Relaxed structures: Zr2ZnIn

In Zr2ZnIn, a fraction x of the In atoms was replaced by Ga. Every composition used one cell of 16 atoms with 4 of these sites, and the atoms and the lattice relaxed.

Zr2ZnIn (Fmmm), relaxed in PBEsol (VASP):
{"group": "Fmmm", "cell": {"a": 6.125, "b": 6.13, "c": 8.346}, "sites": [["In", "4b", 0, 0, 0.5], ["Zn", "4a", 0, 0, 0], ["Zr", "8f", 0.25, 0.25, 0.25]]}

Zr4Zn2InGa (Cmmm), relaxed in PBEsol (VASP):
{"group": "Cmmm", "cell": {"a": 6.122, "b": 8.042, "c": 6.102}, "sites": [["Ga", "2b", 0, 0.5, 0], ["In", "2d", 0, 0, 0.5], ["Zn", "2a", 0, 0, 0], ["Zn", "2c", 0, 0.5, 0.5], ["Zr", "8m", 0.25, 0.25, 0.2435]]}

Zr2ZnGa (Fmmm), relaxed in PBEsol (VASP) (doubtful: the k-mesh, or the interpolation on it, may be too coarse):
{"group": "Fmmm", "cell": {"a": 6.021, "b": 6.132, "c": 7.777}, "sites": [["Ga", "4b", 0, 0, 0.5], ["Zn", "4a", 0, 0, 0], ["Zr", "8f", 0.25, 0.25, 0.25]]}
